Relaxed structures: Ag4Cu

Films of Ag4Cu were cut with (0001) or (10-11) faces. Each has the bulk's composition, and bare surfaces. Indices refer to the conventional cell of the ordered crystal (R-3m). On the cubic axes of the simpler crystal in which Cu and Ag aren't told apart, (0001) is of the type {111} and (10-11) is of the type {733}. The in-plane lattice was held at the bulk's, and all atoms relaxed.

Ag4Cu (R-3m), relaxed in r2SCAN:
{"group": "R-3m", "cell": {"a": 2.857, "c": 34.395}, "sites": [["Ag", "6c", 0, 0, 0.2016], ["Ag", "6c", 0, 0, 0.395], ["Cu", "3a", 0, 0, 0]]}

Ag4Cu (R-3m), relaxed in PBEsol:
{"group": "R-3m", "cell": {"a": 2.822, "c": 34.103}, "sites": [["Ag", "6c", 0, 0, 0.2015], ["Ag", "6c", 0, 0, 0.3954], ["Cu", "3a", 0, 0, 0]]}

The (0001) surface of Ag4Cu (R-3m), 11.4 Å film, relaxed in r2SCAN:
5
Lattice="2.8576 0 0 -1.4288 2.4748 0 0 0 21.9932" pbc="T T F"
Ag 0 0 6.47
Ag 1.429 0.825 8.881
Cu 0 1.65 10.997
Ag 0 0 13.113
Ag 1.429 0.825 15.524

The (0001) surface of Ag4Cu (R-3m), 11.4 Å film, relaxed in PBEsol:
5
Lattice="2.8224 0 0 -1.4112 2.4443 0 0 0 21.9932" pbc="T T F"
Ag 0 0 6.512
Ag 1.411 0.815 8.89
Cu 0 1.63 10.997
Ag 0 0 13.103
Ag 1.411 0.815 15.481

The (10-11) surface of Ag4Cu (R-3m), 9.8 Å film, relaxed in r2SCAN:
20
Lattice="2.8576 0 0 -1.4288 11.4931 0 0 0 22.2425" pbc="T T F"
Ag 0 4.852 6.783
Ag 1.429 9.719 6.95
Ag 0 2.272 7.896
Ag 1.429 7.014 7.907
Cu 1.429 0.09 8.16
Ag 1.429 4.43 9.201
Ag 0 9.067 9.299
Cu 1.429 11.132 10.132
Ag 1.429 1.847 10.426
Ag 0 6.573 10.528
Ag 0 4.039 11.714
Ag 1.429 8.765 11.816
Cu 0 10.973 12.111
Ag 0 1.545 12.944
Ag 1.429 6.182 13.041
Cu 1.429 10.522 14.082
Ag 1.429 3.598 14.335
Ag 0 8.34 14.346
Ag 1.429 0.893 15.293
Ag 0 5.76 15.459

The (10-11) surface of Ag4Cu (R-3m), 9.8 Å film, relaxed in PBEsol:
20
Lattice="2.8224 0 0 -1.4112 11.397 0 0 0 22.2425" pbc="T T F"
Ag 0 4.782 6.845
Ag 1.411 9.588 6.967
Ag 0 2.242 7.975
Ag 1.411 6.93 7.95
Cu 1.411 0.066 8.146
Ag 1.411 4.384 9.239
Ag 0 8.982 9.299
Cu 1.411 11.036 10.126
Ag 1.411 1.827 10.459
Ag 0 6.516 10.526
Ag 0 4.008 11.717
Ag 1.411 8.697 11.783
Cu 0 10.884 12.117
Ag 0 1.541 12.943
Ag 1.411 6.139 13.003
Cu 1.411 10.458 14.096
Ag 1.411 3.593 14.292
Ag 0 8.281 14.268
Ag 1.411 0.935 15.275
Ag 0 5.741 15.398
